Relaxed structures: K2LiBO3

In K2LiBO3, one B atom in 4 was replaced by Be, Zn or Hg. All runs used one cell of 28 atoms, in which the atoms and the lattice relaxed.

K2LiBO3 (C2), relaxed in HSE06:
{"group": "C2", "cell": {"a": 8.724, "b": 6.102, "c": 7.377, "beta": 102.26}, "sites": [["B", "4c", 0.1476, 0.6383, 0.2145], ["K", "2a", 0, 0.9978, 0], ["K", "2b", 0, 0.1645, 0.5], ["K", "4c", 0.1736, 0.6656, 0.6756], ["Li", "4c", 0.1357, 0.4065, 0.9691], ["O", "4c", 0.0674, 0.439, 0.2103], ["O", "4c", 0.1315, 0.8042, 0.3339], ["O", "4c", 0.2396, 0.6659, 0.0829]]}

Be substituting for B in K2LiBO3 (C2), 1 in 4, spin-polarized, relaxed in r2SCAN:
28
Lattice="-0.0572 -6.1372 -0.0243 2.8242 3.123 7.1346 -8.7691 -0.0818 -0.0156" pbc="T T T"
K -4.395 -3.119 0.036
Li -1.246 -3.601 0.192
Li -5.652 -0.671 0.2
O -6.876 -2.116 0.498
O -2.416 -5.052 0.592
O 0.229 -3.431 1.494
B -7.853 -2.286 1.481
O -4.222 -0.643 1.478
Be -3.475 0.65 1.584
K -6.455 0.92 2.284
O -3.719 -4.232 2.421
K -2.037 -2.074 2.351
O 0.602 -1.183 2.359
K -5.23 -2.069 3.544
K -0.809 1.014 3.552
O -6.512 1.861 4.704
K 0.442 -2.032 4.81
O -2.18 -1.135 4.778
K -3.897 1.016 4.87
O -1.869 -3.417 5.557
B -2.549 -2.189 5.577
O -6.236 -0.395 5.571
B 1.88 0.929 5.564
O -3.585 -2.06 6.508
O 0.864 1.124 6.506
Li -4.751 -0.601 6.866
Li -0.393 2.483 6.899
K -5.999 -3.082 7.076

Be substituting for B in K2LiBO3 (C2), 1 in 4, spin-polarized, relaxed in PBEsol:
28
Lattice="-0.0422 -6.121 -0.0024 2.8179 3.0825 7.1233 -8.7552 -0.0601 -0.0224" pbc="T T T"
K -4.377 -3.111 0.051
Li -1.234 -3.633 0.199
Li -5.625 -0.654 0.22
O -2.384 -5.079 0.536
O -6.853 -2.093 0.517
O 0.229 -3.437 1.51
B -7.843 -2.266 1.491
O -4.199 -0.595 1.492
Be -3.492 -5.381 1.564
K -6.466 -5.164 2.276
K -2.066 -2.077 2.347
O 0.585 -1.178 2.372
O -3.821 -4.182 2.46
K -5.214 -2.072 3.513
K -0.805 0.997 3.536
O -6.526 1.853 4.7
K 0.457 -2.024 4.821
O -2.157 -1.156 4.783
K -3.888 1.02 4.847
O -1.838 -3.437 5.57
B -2.526 -2.211 5.589
O -6.192 -0.404 5.556
B 1.877 0.881 5.563
O -3.562 -2.079 6.519
O 0.852 1.053 6.499
Li -4.725 -0.617 6.857
Li -0.355 2.478 6.888
K -5.93 3.008 7.089

Be substituting for B in K2LiBO3 (C2), 1 in 4, spin-polarized, relaxed in HSE06:
28
Lattice="-0.0625 -6.1759 -0.0251 2.8719 3.1454 7.204 -8.7888 -0.0895 -0.0635" pbc="T T T"
K -4.401 -3.158 0.015
Li -1.254 -3.622 0.184
Li -5.666 -0.685 0.174
O -6.888 -2.146 0.455
O -2.424 -5.085 0.58
B -7.86 -2.307 1.439
O 0.231 -3.433 1.499
O -4.231 -0.644 1.458
Be -3.472 0.636 1.559
K -6.467 0.929 2.266
O -3.661 -4.282 2.406
K -2.023 -2.058 2.356
O 0.632 -1.2 2.372
K -5.229 -2.063 3.54
K -0.812 1.054 3.563
O -6.505 1.851 4.708
K 0.459 -2.029 4.845
O -2.18 -1.158 4.815
K -3.882 1.024 4.89
O -1.845 -3.429 5.602
B -2.532 -2.208 5.624
O -6.214 -0.393 5.587
B 1.914 0.932 5.623
O -3.557 -2.083 6.561
O 0.902 1.122 6.563
Li -4.722 -0.61 6.898
Li -0.357 2.487 6.945
K -5.98 -3.124 7.091

Zn substituting for B in K2LiBO3 (C2), 1 in 4, spin-polarized, relaxed in r2SCAN:
28
Lattice="-0.0142 -6.2585 -0.0964 2.7579 3.2473 7.3312 -8.7155 -0.0209 0.0176" pbc="T T T"
K -4.373 -3.134 0.021
Li -1.226 -3.702 0.131
O -2.287 -5.28 0.223
Li -5.615 -0.638 0.178
O -6.832 -2.107 0.471
O -4.161 -0.808 1.436
O 0.233 -3.483 1.457
B -7.775 -2.288 1.489
Zn -3.444 -5.441 1.648
K -6.525 -5.225 2.286
O 0.687 -1.266 2.376
K -1.97 -2.088 2.469
O -3.783 -4.019 2.647
K -5.26 -2.04 3.607
K -0.737 1.182 3.958
O -6.597 1.954 4.836
K 0.433 -1.944 4.892
O -2.197 -1.042 4.912
K -3.934 1.159 5.064
O -1.885 -3.34 5.663
B -2.535 -2.095 5.729
O -6.197 -0.275 5.73
B 1.801 0.952 5.679
O 0.754 1.097 6.59
O -3.509 -1.949 6.733
Li -0.364 2.596 7.028
Li -4.743 -0.501 7.05
K -5.918 3.158 7.267

Zn substituting for B in K2LiBO3 (C2), 1 in 4, spin-polarized, relaxed in PBEsol:
28
Lattice="-0.0093 -6.267 -0.0724 2.7708 3.2219 7.3003 -8.7024 -0.0138 -0.0058" pbc="T T T"
K -4.368 -3.144 0.041
Li -1.223 -3.719 0.141
O -2.254 -5.3 0.222
Li -5.591 -0.635 0.173
O -6.817 -2.099 0.454
O -4.141 -0.826 1.428
O 0.23 -3.486 1.466
B -7.764 -2.282 1.474
Zn -3.424 -5.447 1.643
K -6.504 -5.211 2.27
O 0.684 -1.263 2.386
K -1.98 -2.11 2.49
O -3.817 -4.025 2.639
K -5.249 -2.035 3.559
K -0.727 1.154 3.965
O -6.57 1.949 4.792
K 0.441 -1.946 4.896
O -2.175 -1.05 4.909
K -3.91 1.169 5.021
O -1.855 -3.363 5.637
B 1.818 0.921 5.647
B -2.51 -2.118 5.719
O -6.147 -0.287 5.672
O 0.751 1.044 6.538
O -3.485 -1.985 6.728
Li -4.708 -0.527 7.001
Li -0.336 2.567 6.991
K -5.891 3.119 7.225

Zn substituting for B in K2LiBO3 (C2), 1 in 4, spin-polarized, relaxed in HSE06:
28
Lattice="-0.0616 -6.3421 -0.113 2.8287 3.33 7.39 -8.7441 -0.0864 -0.0269" pbc="T T T"
K -4.378 -3.217 0.019
Li -1.253 -3.714 0.108
O -2.349 -5.294 0.201
Li -5.654 -0.713 0.156
O -6.889 -2.197 0.38
O 0.225 -3.51 1.432
B -7.806 -2.389 1.413
O -4.223 -0.884 1.434
Zn -3.458 0.705 1.751
O 0.713 -1.316 2.365
K -6.606 0.92 2.368
K -1.934 -2.069 2.477
O -3.53 -4.158 2.616
K -5.276 -2.181 3.516
K -0.792 1.328 4.002
O -6.568 1.941 4.81
K 0.44 -1.909 4.917
O -2.2 -1.062 4.974
K -3.931 1.125 5.068
O -1.889 -3.357 5.706
O -6.211 -0.286 5.715
B 1.846 1.02 5.71
B -2.538 -2.117 5.785
O 0.82 1.197 6.637
O -3.51 -1.989 6.785
Li -4.731 -0.526 7.055
Li -0.341 2.657 7.091
K -5.887 3.174 7.256

Hg substituting for B in K2LiBO3 (C2), 1 in 4, spin-polarized, relaxed in r2SCAN (doubtful):
28
Lattice="-0.0419 -6.4087 -0.2747 2.7766 3.5464 7.5501 -8.7101 -0.0601 0.0099" pbc="T T T"
K -4.321 -3.266 -0.057
O -2.29 -5.381 -0.031
Li -1.265 -3.743 0.075
Li -5.636 -0.704 0.135
O -6.845 -2.224 0.321
O -4.154 -1.019 1.325
O 0.211 -3.53 1.353
B -7.746 -2.405 1.373
Hg -3.603 0.721 2.077
O 0.796 -1.368 2.314
K -1.842 -1.948 2.478
K -6.789 0.961 2.488
O -3.332 -3.975 2.679
K -5.275 -2.239 3.418
K -0.885 1.586 4.178
K 0.429 -1.754 4.897
O -6.575 2.1 4.9
O -2.184 -0.839 5.022
K -3.939 1.314 5.238
O -1.916 -3.16 5.7
B -2.542 -1.91 5.814
O -6.261 -0.121 5.843
B 1.788 1.179 5.793
O 0.786 1.406 6.735
O -3.506 -1.783 6.838
Li -4.762 -0.344 7.156
Li -0.368 2.881 7.23
K -5.886 3.38 7.339

Hg substituting for B in K2LiBO3 (C2), 1 in 4, spin-polarized, relaxed in PBEsol:
28
Lattice="-0.0218 -6.4293 -0.2764 2.7673 3.5521 7.5272 -8.6729 -0.0326 -0.006" pbc="T T T"
K -4.298 -3.256 -0.067
O -2.234 -5.427 -0.027
Li -1.265 -3.791 0.095
Li -5.607 -0.685 0.125
O -6.805 -2.212 0.3
O -4.127 -1.01 1.318
O 0.22 -3.548 1.368
B -7.704 -2.391 1.361
Hg -3.555 0.751 2.019
O 0.808 -1.376 2.32
K -6.755 0.979 2.448
K -1.835 -1.928 2.477
O -3.304 -3.971 2.653
K -5.264 -2.25 3.346
K -0.876 1.65 4.156
K 0.42 -1.685 4.911
O -6.538 2.108 4.857
O -2.161 -0.808 5.012
K -3.919 1.324 5.192
O -1.888 -3.144 5.661
B -2.516 -1.891 5.796
O -6.213 -0.104 5.812
B 1.785 1.163 5.775
O 0.775 1.383 6.708
O -3.476 -1.777 6.829
Li -4.728 -0.337 7.127
Li -0.343 2.902 7.196
K -5.869 3.38 7.297

Hg substituting for B in K2LiBO3 (C2), 1 in 4, spin-polarized, relaxed in HSE06:
28
Lattice="-0.056 -6.421 -0.2479 2.8062 3.521 7.7018 -8.7417 -0.0786 -0.0035" pbc="T T T"
O -2.3 -5.347 -0.058
Li -1.236 -3.703 0.034
K -4.326 -3.289 -0.037
Li -5.634 -0.7 0.138
O -6.878 -2.198 0.332
O 0.216 -3.513 1.332
O -4.133 -1.024 1.339
B -7.78 -2.41 1.376
Hg -3.62 0.687 2.147
O 0.796 -1.397 2.369
K -6.889 0.939 2.514
K -1.849 -2.035 2.56
O -3.346 -4.061 2.816
K -5.321 -2.332 3.384
K -0.928 1.522 4.393
K 0.442 -1.8 4.997
O -6.624 2.04 4.964
O -2.17 -0.892 5.187
K -3.979 1.259 5.352
O -1.914 -3.198 5.89
B 1.798 1.159 5.9
B -2.534 -1.948 5.989
O -6.264 -0.141 5.973
O 0.801 1.395 6.843
O -3.492 -1.809 7.01
K -5.925 -3.075 7.184
Li -4.745 -0.365 7.314
Li -0.346 2.859 7.384
